Computed properties of RbGeCl3 (Cmcm)

RbGeCl3 was derived from RbPbCl3 (R-3) by replacing Pb by Ge, then relaxing it anew from a structure of space group Cmcm.

We optimised the atoms and lattice with plane-wave HSE06 in VASP, keeping the symmetry. For comparison we relaxed it with r2SCAN (VASP) and the machine-learned potential PET-MAD-S 1.6.

Computing times, on virtual CPUs of a shared Intel Xeon server
Method | k-points | One run
HSE06 (VASP) | 4×4×2 | 18 min on 16 CPUs
r2SCAN (VASP) | 8×8×3 | 3.8 min on 6 CPUs
M05 (VASP) | 5×5×2 | 26 min on 16 CPUs
PET-MAD-S 1.6 | n/a | 1.4 s on 1 CPU
One run is the wall time to compute the 10-atom cell from scratch, at fixed geometry with those k-points, plus any analysis of its bands, orbitals and charges, which differs between methods. Semilocal runs correct the energies, forces and stresses of HSE06 (VASP) for a coarse k-mesh, and a single run's time leaves them out.

A machine-learned potential finds that this structure, once disturbed, distorts and gains at least 37 meV per atom. The HSE06 k-mesh is coarse, which can put its gap about 0.05 eV off.

{"space_group": "Cmcm (No. 63)", "abc_angstrom": [4.034, 13.743, 10.232], "angles": [90, 90, 90], "sites": [["Cl", "4c", 0, 0.0525, 0.25], ["Cl", "8f", 0, 0.372, 0.0445], ["Rb", "4c", 0, 0.7443, 0.25], ["Ge", "4a", 0, 0, 0]]}

Property | Method and value
Band gap (eV) | HSE06 gives 3.29, r2SCAN gives 2.66
Formation energy (eV/atom) | HSE06 gives −1.292, r2SCAN gives −1.418, PET-MAD-S 1.6 gives −1.442
Volume per atom (Å³) | HSE06 gives 28.36, r2SCAN gives 27.61, PET-MAD-S 1.6 gives 27.76
Bulk modulus (GPa) | PET-MAD-S 1.6 gives 25

In HSE06 the gap is indirect; the conduction edge is mainly Ge p. M05 typically makes a semiconductor's gap 0.8 eV too wide. The hybrid M05 in the program VASP disagrees on the band gap, giving 4.38 eV.

A sample of this composition has been made, with a cell that fits P21/m (Messer, 1978).

At 0 K, PBEsol in the program GPAW finds it unstable, with imaginary vibration at the zone centre (down to 106i cm⁻¹). In HSE06 another structure, of space group R-3, lies 57 meV/atom lower.